Computed properties of Sr2BaCd3Pb2Te8 (C2/m)

This crystal was modelled from SrCa2PbTe4 (P2/m) by replacing Ca by Ba, then replacing 75% of the Ba by Cd in an ordered pattern.

How was it computed?
Structure relaxed by r2SCAN in the program VASP. Also run on that structure: the hybrid HSE06 (VASP). Relaxed separately: PBEsol (Quantum ESPRESSO).

Computing times, on virtual CPUs of a shared Intel Xeon server
Method | k-points | One run
r2SCAN (VASP) | 3×3×3 | not given
r2SCAN (GPAW) | 3×3×3 | 32 min on 8 CPUs
PBEsol (Quantum ESPRESSO) | 3×3×3 | not given
r2SCAN+rVV10 (VASP) | 3×3×3 | not given
OFR2 (VASP) | 3×3×3 | not given
HSE06 (VASP) | 2×2×2 | not given
One run is the wall time to compute the 16-atom cell from scratch, at fixed geometry with those k-points, plus any analysis of its bands, orbitals and charges, which differs between methods.

A machine-learned potential finds that this structure, once disturbed, distorts and gains at least 11 meV per atom. Spin-orbit coupling is left out of the properties listed below, though the crystal holds Pb and Te.

Where are the atoms?
data_Sr2BaCd3Pb2Te8
_symmetry_space_group_name_H-M 'C2/m'
_symmetry_Int_Tables_number 12
_cell_length_a 15.877
_cell_length_b 9.209
_cell_length_c 9.184
_cell_angle_alpha 90
_cell_angle_beta 125.09
_cell_angle_gamma 90
loop_
_atom_site_label
_atom_site_fract_x
_atom_site_fract_y
_atom_site_fract_z
Ba1 0 0 0.5
Cd1 0 0.5 0.5
Cd2 0.25 0.25 0.5
Sr1 0.25 0.25 0
Te1 0.0099 0.2635 0.26
Te2 0.2564 0 0.7429
Te3 0.2567 0 0.2791
Pb1 0 0.5 0
Pb2 0 0 0

What is known of its stability?
At 0 K, the machine-learned potential SevenNet-l3i5 finds no imaginary vibration at the zone centre.

What does the calculation predict?
Method | Band gap (eV) | Formation energy (eV/atom) | Volume per atom (Å³) | Harmonic-mean electron mass (m_e)
r2SCAN | 0.47 | −0.977 | 34.33 | 0.167
HSE06 | 0.72 | n/a | n/a | n/a
PBEsol | 0.09 | −0.766 | 32.87 | n/a

In r2SCAN the valence edge is mainly Te p and Pb s; the conduction edge is mainly Cd s and Pb p.